Relaxed structures: ZrRu2Sn

Biaxial strain was applied to ZrRu2Sn in the (001) plane. Positive strain is tensile. The atoms and the rest of the lattice relaxed, so that the only stress is the imposed one.

ZrRu2Sn (Fm-3m), relaxed in MS-PBEl (VASP):
{"group": "Fm-3m", "cell": {"a": 6.426}, "sites": [["Ru", "8c", 0.25, 0.25, 0.25], ["Sn", "4b", 0, 0, 0.5], ["Zr", "4a", 0, 0, 0]]}

ZrRu2Sn (Fm-3m), relaxed in HISS (our DFT code):
{"group": "Fm-3m", "cell": {"a": 6.386}, "sites": [["Ru", "8c", 0.25, 0.25, 0.25], ["Sn", "4b", 0, 0, 0.5], ["Zr", "4a", 0, 0, 0]]}

ZrRu2Sn (Fm-3m), -1% biaxial strain in the (001) plane, relaxed in r2SCAN (our DFT code):
{"group": "I4/mmm", "cell": {"a": 4.504, "c": 6.483}, "sites": [["Ru", "4d", 0, 0.5, 0.25], ["Sn", "2b", 0, 0, 0.5], ["Zr", "2a", 0, 0, 0]]}

ZrRu2Sn (Fm-3m), -1% biaxial strain in the (001) plane, relaxed in PBEsol (our DFT code):
{"group": "I4/mmm", "cell": {"a": 4.477, "c": 6.448}, "sites": [["Ru", "4d", 0, 0.5, 0.25], ["Sn", "2b", 0, 0, 0.5], ["Zr", "2a", 0, 0, 0]]}

ZrRu2Sn (Fm-3m), -1% biaxial strain in the (001) plane, relaxed in MS-PBEl (VASP):
{"group": "I4/mmm", "cell": {"a": 4.499, "c": 6.475}, "sites": [["Ru", "4d", 0, 0.5, 0.25], ["Sn", "2b", 0, 0, 0.5], ["Zr", "2a", 0, 0, 0]]}

ZrRu2Sn (Fm-3m), -1% biaxial strain in the (001) plane, relaxed in HSE06 (our DFT code):
{"group": "I4/mmm", "cell": {"a": 4.484, "c": 6.451}, "sites": [["Ru", "4d", 0, 0.5, 0.25], ["Sn", "2b", 0, 0, 0.5], ["Zr", "2a", 0, 0, 0]]}

ZrRu2Sn (Fm-3m), -1% biaxial strain in the (001) plane, relaxed in HISS (our DFT code):
{"group": "I4/mmm", "cell": {"a": 4.47, "c": 6.429}, "sites": [["Ru", "4d", 0, 0.5, 0.25], ["Sn", "2b", 0, 0, 0.5], ["Zr", "2a", 0, 0, 0]]}

ZrRu2Sn (Fm-3m), -1% biaxial strain in the (001) plane, relaxed in rev-vdW-DF2 (CP2K):
{"group": "I4/mmm", "cell": {"a": 4.533, "c": 6.526}, "sites": [["Ru", "4d", 0, 0.5, 0.25], ["Sn", "2b", 0, 0, 0.5], ["Zr", "2a", 0, 0, 0]]}

ZrRu2Sn (Fm-3m), -0.5% biaxial strain in the (001) plane, relaxed in r2SCAN (our DFT code):
{"group": "I4/mmm", "cell": {"a": 4.527, "c": 6.458}, "sites": [["Ru", "4d", 0, 0.5, 0.25], ["Sn", "2b", 0, 0, 0.5], ["Zr", "2a", 0, 0, 0]]}

ZrRu2Sn (Fm-3m), -0.5% biaxial strain in the (001) plane, relaxed in PBEsol (our DFT code):
{"group": "I4/mmm", "cell": {"a": 4.5, "c": 6.422}, "sites": [["Ru", "4d", 0, 0.5, 0.25], ["Sn", "2b", 0, 0, 0.5], ["Zr", "2a", 0, 0, 0]]}

ZrRu2Sn (Fm-3m), -0.5% biaxial strain in the (001) plane, relaxed in MS-PBEl (VASP):
{"group": "I4/mmm", "cell": {"a": 4.521, "c": 6.45}, "sites": [["Ru", "4d", 0, 0.5, 0.25], ["Sn", "2b", 0, 0, 0.5], ["Zr", "2a", 0, 0, 0]]}

ZrRu2Sn (Fm-3m), -0.5% biaxial strain in the (001) plane, relaxed in HSE06 (our DFT code):
{"group": "I4/mmm", "cell": {"a": 4.507, "c": 6.428}, "sites": [["Ru", "4d", 0, 0.5, 0.25], ["Sn", "2b", 0, 0, 0.5], ["Zr", "2a", 0, 0, 0]]}

ZrRu2Sn (Fm-3m), -0.5% biaxial strain in the (001) plane, relaxed in HISS (our DFT code):
{"group": "I4/mmm", "cell": {"a": 4.493, "c": 6.407}, "sites": [["Ru", "4d", 0, 0.5, 0.25], ["Sn", "2b", 0, 0, 0.5], ["Zr", "2a", 0, 0, 0]]}

ZrRu2Sn (Fm-3m), -0.5% biaxial strain in the (001) plane, relaxed in rev-vdW-DF2 (CP2K):
{"group": "I4/mmm", "cell": {"a": 4.556, "c": 6.5}, "sites": [["Ru", "4d", 0, 0.5, 0.25], ["Sn", "2b", 0, 0, 0.5], ["Zr", "2a", 0, 0, 0]]}

ZrRu2Sn (Fm-3m), +0.5% biaxial strain in the (001) plane, relaxed in r2SCAN (our DFT code):
{"group": "I4/mmm", "cell": {"a": 4.572, "c": 6.411}, "sites": [["Ru", "4d", 0, 0.5, 0.25], ["Sn", "2b", 0, 0, 0.5], ["Zr", "2a", 0, 0, 0]]}

ZrRu2Sn (Fm-3m), +0.5% biaxial strain in the (001) plane, relaxed in PBEsol (our DFT code):
{"group": "I4/mmm", "cell": {"a": 4.545, "c": 6.372}, "sites": [["Ru", "4d", 0, 0.5, 0.25], ["Sn", "2b", 0, 0, 0.5], ["Zr", "2a", 0, 0, 0]]}

ZrRu2Sn (Fm-3m), +0.5% biaxial strain in the (001) plane, relaxed in MS-PBEl (VASP):
{"group": "I4/mmm", "cell": {"a": 4.567, "c": 6.403}, "sites": [["Ru", "4d", 0, 0.5, 0.25], ["Sn", "2b", 0, 0, 0.5], ["Zr", "2a", 0, 0, 0]]}

ZrRu2Sn (Fm-3m), +0.5% biaxial strain in the (001) plane, relaxed in HSE06 (our DFT code):
{"group": "I4/mmm", "cell": {"a": 4.552, "c": 6.385}, "sites": [["Ru", "4d", 0, 0.5, 0.25], ["Sn", "2b", 0, 0, 0.5], ["Zr", "2a", 0, 0, 0]]}

ZrRu2Sn (Fm-3m), +0.5% biaxial strain in the (001) plane, relaxed in HISS (our DFT code):
{"group": "I4/mmm", "cell": {"a": 4.538, "c": 6.365}, "sites": [["Ru", "4d", 0, 0.5, 0.25], ["Sn", "2b", 0, 0, 0.5], ["Zr", "2a", 0, 0, 0]]}

ZrRu2Sn (Fm-3m), +0.5% biaxial strain in the (001) plane, relaxed in rev-vdW-DF2 (CP2K):
{"group": "I4/mmm", "cell": {"a": 4.602, "c": 6.451}, "sites": [["Ru", "4d", 0, 0.5, 0.25], ["Sn", "2b", 0, 0, 0.5], ["Zr", "2a", 0, 0, 0]]}

ZrRu2Sn (Fm-3m), +1% biaxial strain in the (001) plane, relaxed in r2SCAN (our DFT code):
{"group": "I4/mmm", "cell": {"a": 4.595, "c": 6.39}, "sites": [["Ru", "4d", 0, 0.5, 0.25], ["Sn", "2b", 0, 0, 0.5], ["Zr", "2a", 0, 0, 0]]}

ZrRu2Sn (Fm-3m), +1% biaxial strain in the (001) plane, relaxed in PBEsol (our DFT code):
{"group": "I4/mmm", "cell": {"a": 4.568, "c": 6.348}, "sites": [["Ru", "4d", 0, 0.5, 0.25], ["Sn", "2b", 0, 0, 0.5], ["Zr", "2a", 0, 0, 0]]}

ZrRu2Sn (Fm-3m), +1% biaxial strain in the (001) plane, relaxed in MS-PBEl (VASP):
{"group": "I4/mmm", "cell": {"a": 4.589, "c": 6.381}, "sites": [["Ru", "4d", 0, 0.5, 0.25], ["Sn", "2b", 0, 0, 0.5], ["Zr", "2a", 0, 0, 0]]}

ZrRu2Sn (Fm-3m), +1% biaxial strain in the (001) plane, relaxed in HSE06 (our DFT code):
{"group": "I4/mmm", "cell": {"a": 4.575, "c": 6.364}, "sites": [["Ru", "4d", 0, 0.5, 0.25], ["Sn", "2b", 0, 0, 0.5], ["Zr", "2a", 0, 0, 0]]}

ZrRu2Sn (Fm-3m), +1% biaxial strain in the (001) plane, relaxed in HISS (our DFT code):
{"group": "I4/mmm", "cell": {"a": 4.561, "c": 6.345}, "sites": [["Ru", "4d", 0, 0.5, 0.25], ["Sn", "2b", 0, 0, 0.5], ["Zr", "2a", 0, 0, 0]]}

ZrRu2Sn (Fm-3m), +1% biaxial strain in the (001) plane, relaxed in rev-vdW-DF2 (CP2K):
{"group": "I4/mmm", "cell": {"a": 4.624, "c": 6.429}, "sites": [["Ru", "4d", 0, 0.5, 0.25], ["Sn", "2b", 0, 0, 0.5], ["Zr", "2a", 0, 0, 0]]}

ZrRu2Sn (Fm-3m), +1% biaxial strain in the (001) plane, other dimensions held, relaxed in r2SCAN (our DFT code):
{"group": "I4/mmm", "cell": {"a": 4.595, "c": 6.434}, "sites": [["Ru", "4d", 0, 0.5, 0.25], ["Sn", "2b", 0, 0, 0.5], ["Zr", "2a", 0, 0, 0]]}

ZrRu2Sn (Fm-3m), +1% biaxial strain in the (001) plane, other dimensions held, relaxed in PBEsol (our DFT code):
{"group": "I4/mmm", "cell": {"a": 4.568, "c": 6.396}, "sites": [["Ru", "4d", 0, 0.5, 0.25], ["Sn", "2b", 0, 0, 0.5], ["Zr", "2a", 0, 0, 0]]}

ZrRu2Sn (Fm-3m), +1% biaxial strain in the (001) plane, other dimensions held, relaxed in MS-PBEl (VASP):
{"group": "I4/mmm", "cell": {"a": 4.589, "c": 6.426}, "sites": [["Ru", "4d", 0, 0.5, 0.25], ["Sn", "2b", 0, 0, 0.5], ["Zr", "2a", 0, 0, 0]]}

ZrRu2Sn (Fm-3m), +1% biaxial strain in the (001) plane, other dimensions held, relaxed in HSE06 (our DFT code):
{"group": "I4/mmm", "cell": {"a": 4.575, "c": 6.406}, "sites": [["Ru", "4d", 0, 0.5, 0.25], ["Sn", "2b", 0, 0, 0.5], ["Zr", "2a", 0, 0, 0]]}

ZrRu2Sn (Fm-3m), +1% biaxial strain in the (001) plane, other dimensions held, relaxed in HISS (our DFT code):
{"group": "I4/mmm", "cell": {"a": 4.561, "c": 6.386}, "sites": [["Ru", "4d", 0, 0.5, 0.25], ["Sn", "2b", 0, 0, 0.5], ["Zr", "2a", 0, 0, 0]]}

ZrRu2Sn (Fm-3m), +1% biaxial strain in the (001) plane, other dimensions held, relaxed in rev-vdW-DF2 (CP2K):
{"group": "I4/mmm", "cell": {"a": 4.624, "c": 6.475}, "sites": [["Ru", "4d", 0, 0.5, 0.25], ["Sn", "2b", 0, 0, 0.5], ["Zr", "2a", 0, 0, 0]]}
